Relaxed structures: TlCuBiCl6

One point defect at a time was put into TlCuBiCl6: Cl vacancy (1-fold site); Cl interstitial; O interstitial. The perfect cell has 27 atoms. Its lattice was held, and the atoms relaxed.

TlCuBiCl6 (C2), spin-polarized, relaxed in r2SCAN:
{"group": "C2", "cell": {"a": 7.013, "b": 11.394, "c": 6.918, "beta": 94.77}, "sites": [["Bi", "2b", 0, 0.6712, 0.5], ["Cl", "4c", 0.1277, 0.4688, 0.7095], ["Cl", "4c", 0.1675, 0.1855, 0.6837], ["Cl", "4c", 0.1831, 0.8126, 0.7496], ["Cu", "2b", 0, 0.3278, 0.5], ["Tl", "2a", 0, 0.0035, 0]]}

A neutral Cl interstitial in TlCuBiCl6 (C2), 27-atom cell, spin-polarized, relaxed in r2SCAN:
28
Lattice="-6.3739 0 -6.9521 -4.1449 -5.6968 6.8562 -4.1449 5.6968 6.8562" pbc="T T T"
Cl -8.86 3.416 -1.719
Cl -5.728 -1.707 -1.53
Tl -7.013 0.823 -0.064
Tl -10.511 5.384 -0.021
Cl -8.297 -1.707 1.402
Cl -5.165 3.416 1.591
Cl -4.566 -3.453 1.925
Cl -4.472 -0.218 1.903
Cl -11.753 -0.203 2.145
Cl -11.809 3.524 2.16
Cl -8.407 4.907 2.197
Bi -7.191 -3.71 2.575
Cl -8.377 1.86 2.876
Cu -10.821 -2.02 3.043
Cu -3.826 -1.857 3.412
Bi -3.826 1.986 3.412
Cu -7.349 3.677 3.686
Cl -9.793 -3.837 3.852
Bi -10.979 1.987 4.153
Cl -9.762 -0.79 4.531
Cl -6.361 -2.172 4.569
Cl -6.416 5.494 4.583
Cl -3.085 -3.453 4.899
Cl -3.179 -0.218 4.921
Cl -6.066 2.343 5.029
Tl -7.659 -0.312 6.749
Cl -11.157 1.006 6.792
Cl -5.73 -3.354 8.652

A neutral Cl interstitial in TlCuBiCl6 (C2), 27-atom cell, spin-polarized, relaxed in PBEsol:
28
Lattice="-6.3137 0 -6.8514 -4.0722 -5.6544 6.7261 -4.0722 5.6544 6.7261" pbc="T T T"
Cl -8.752 3.383 -1.68
Cl -5.597 -1.702 -1.535
Tl -6.924 0.682 -0.083
Tl -10.363 5.325 -0.064
Cl -8.251 -1.702 1.368
Cl -5.096 3.383 1.513
Cl -4.498 -3.427 1.873
Cl -4.431 -0.226 1.859
Cl -11.664 3.502 2.032
Cl -11.603 -0.187 2.064
Cl -8.297 4.916 2.12
Bi -7.11 -3.703 2.552
Cl -8.262 1.875 2.737
Cu -10.652 -1.984 2.952
Cu -3.767 -1.847 3.342
Bi -3.767 1.973 3.342
Cu -7.268 3.67 3.607
Cl -9.658 -3.779 3.822
Bi -10.81 1.951 4.007
Cl -9.623 -0.738 4.439
Cl -6.256 -2.152 4.527
Cl -6.317 5.467 4.495
Cl -3.036 -3.427 4.812
Cl -3.103 -0.226 4.825
Cl -6.005 2.334 4.929
Tl -7.557 -0.329 6.623
Cl -10.996 1.021 6.643
Cl -5.601 -3.321 8.482

A neutral O interstitial in TlCuBiCl6 (C2), 27-atom cell, spin-polarized, relaxed in r2SCAN:
28
Lattice="-6.3739 0 -6.9521 -4.1449 -5.6968 6.8562 -4.1449 5.6968 6.8562" pbc="T T T"
Tl -6.323 0.029 -6.82
Cl -9.116 -3.703 -2.233
Cl -5.751 2.02 -2.196
Cl -5.708 -2.029 -1.814
Cl -2.442 -0.396 -1.842
Cl -9.172 3.529 -1.761
Tl -7.13 -0.03 0.106
Cl -8.524 -2.39 1.644
Cl -4.932 3.505 1.816
Cl -11.539 -0.4 1.871
Cl -8.477 2.451 1.96
Cl -4.672 -0.47 2.086
Cl -4.944 -3.7 2.262
Cu -10.823 -2.027 3.318
Bi -10.819 1.978 3.333
Cu -7.168 3.826 3.317
Bi -7.372 -3.884 3.503
Cu -3.887 -2.075 3.531
Bi -3.868 1.839 3.536
Cl -6.412 2.042 4.59
Cl -9.996 -0.416 4.734
Cl -3.097 -0.473 4.975
Cl -6.231 -2.229 5.211
Tl -7.661 -0.01 6.904
Cl -11.434 -0.252 7.527
Cl -5.692 3.491 8.59
Cl -5.627 -3.624 9.063
O -11.839 -0.287 9.164

A neutral O interstitial in TlCuBiCl6 (C2), 27-atom cell, spin-polarized, relaxed in PBEsol:
28
Lattice="-6.3137 0 -6.8514 -4.0722 -5.6544 6.7261 -4.0722 5.6544 6.7261" pbc="T T T"
Cl -9.029 -3.651 -2.2
Cl -5.691 2.031 -2.127
Cl -5.603 -1.967 -1.803
Cl -9.033 3.502 -1.759
Tl -10.326 5.628 -0.021
Tl -7.035 -0.067 0.07
Cl -8.416 -2.32 1.602
Cl -4.886 3.467 1.722
Cl -11.406 -0.386 1.844
Cl -8.329 2.407 1.896
Cl -4.61 -0.468 2.013
Cl -4.861 -3.666 2.173
Cu -7.082 3.793 3.25
Cu -10.715 -2.001 3.288
Bi -10.672 1.972 3.254
Bi -7.277 -3.865 3.406
Bi -3.811 1.815 3.441
Cu -3.851 -2.057 3.461
Cl -6.318 2.032 4.52
Cl -9.935 -0.393 4.717
Cl -3.04 -0.461 4.875
Cl -6.452 5.258 4.899
Cl -6.115 -2.204 5.092
Tl -7.525 -0.065 6.771
Cl -11.231 -0.262 7.321
Cl -5.593 3.458 8.394
Cl -5.487 -3.588 8.878
O -11.706 -0.293 8.947
